Relaxed structures: Ba2ZrTiO6

In Ba2ZrTiO6, every Ti atom was replaced by Nb, Sn, Hf or Pb. Each began in the structure of Ba2ZrTiO6, and the atoms and the lattice relaxed within its symmetry.

Ba2ZrTiO6 (Amm2), relaxed in PBEsol (VASP):
{"group": "Amm2", "cell": {"a": 8.087, "b": 5.85, "c": 5.886}, "sites": [["Ba", "4c", 0.258, 0, 0.0035], ["O", "4c", 0.2612, 0, 0.4823], ["O", "4d", 0, 0.2496, 0.7427], ["O", "4e", 0.5, 0.2394, 0.7314], ["Ti", "2b", 0.5, 0, 0.5271], ["Zr", "2a", 0, 0, 0.4953]]}

Ba2ZrPbO6 (Amm2), held on the lattice of Ba2ZrTiO6, relaxed in PBEsol (VASP):
{"group": "Amm2", "cell": {"a": 8.087, "b": 5.85, "c": 5.886}, "sites": [["Ba", "4c", 0.2493, 0, 0.9942], ["O", "4c", 0.2458, 0, 0.4942], ["O", "4d", 0, 0.25, 0.7442], ["O", "4e", 0.5, 0.25, 0.7443], ["Pb", "2b", 0.5, 0, 0.4943], ["Zr", "2a", 0, 0, 0.4942]]}
